Relaxed structures: MgSc2Se4

In MgSc2Se4, a fraction x of the Mg atoms was replaced by Zn. Every composition used one cell of 14 atoms with 2 of these sites, and the atoms and the lattice relaxed.

MgSc2Se4 (Fd-3m), relaxed in PBEsol (ABINIT):
{"group": "Fd-3m", "origin": 2, "cell": {"a": 11.097}, "sites": [["Mg", "8a", 0.125, 0.125, 0.125], ["Sc", "16d", 0, 0, 0.5], ["Se", "32e", 0.0079, 0.0079, 0.7421]]}

ZnSc2Se4 (Fd-3m), relaxed in PBEsol (ABINIT):
{"group": "Fd-3m", "origin": 2, "cell": {"a": 10.903}, "sites": [["Sc", "16c", 0, 0, 0], ["Se", "32e", 0.0044, 0.0044, 0.2456], ["Zn", "8b", 0.125, 0.125, 0.625]]}
